Relaxed structures: Ti2CrCo

One point defect at a time was put into Ti2CrCo: Ti-on-Cr antisite; Ti-on-Co antisite; Cr-on-Co antisite. The perfect cell has 32 atoms. Its lattice was held, and the atoms relaxed.

A neutral Ti-on-Co antisite in Ti2CrCo (Fm-3m), 32-atom cell, spin-polarized, relaxed in PBEsol:
{"group": "Fm-3m", "cell": {"a": 11.811}, "sites": [["Co", "4a", 0, 0, 0], ["Co", "24d", 0, 0.25, 0.25], ["Cr", "8c", 0.25, 0.25, 0.25], ["Cr", "24e", 0, 0, 0.2531], ["Ti", "4b", 0, 0, 0.5], ["Ti", "32f", 0.1241, 0.1241, 0.1241], ["Ti", "32f", 0.1288, 0.1288, 0.3712]]}

A neutral Ti-on-Co antisite in Ti2CrCo (Fm-3m), 32-atom cell, spin-polarized, relaxed in r2SCAN (doubtful):
{"group": "Fm-3m", "cell": {"a": 12.049}, "sites": [["Co", "4a", 0, 0, 0], ["Co", "24d", 0, 0.25, 0.25], ["Cr", "8c", 0.25, 0.25, 0.25], ["Cr", "24e", 0, 0, 0.2522], ["Ti", "4b", 0, 0, 0.5], ["Ti", "32f", 0.1256, 0.1256, 0.1256], ["Ti", "32f", 0.1307, 0.1307, 0.3693]]}

A neutral Cr-on-Co antisite in Ti2CrCo (Fm-3m), 32-atom cell, spin-polarized, relaxed in PBEsol:
{"group": "Fm-3m", "cell": {"a": 11.811}, "sites": [["Co", "4a", 0, 0, 0], ["Co", "24d", 0, 0.25, 0.25], ["Cr", "4b", 0, 0, 0.5], ["Cr", "8c", 0.25, 0.25, 0.25], ["Cr", "24e", 0, 0, 0.2522], ["Ti", "32f", 0.1247, 0.1247, 0.1247], ["Ti", "32f", 0.1263, 0.1263, 0.3737]]}

A neutral Cr-on-Co antisite in Ti2CrCo (Fm-3m), 32-atom cell, spin-polarized, relaxed in r2SCAN (doubtful):
{"group": "Fm-3m", "cell": {"a": 12.049}, "sites": [["Co", "4a", 0, 0, 0], ["Co", "24d", 0, 0.25, 0.25], ["Cr", "4b", 0, 0, 0.5], ["Cr", "8c", 0.25, 0.25, 0.25], ["Cr", "24e", 0, 0, 0.2507], ["Ti", "32f", 0.1252, 0.1252, 0.1252], ["Ti", "32f", 0.1262, 0.1262, 0.3738]]}
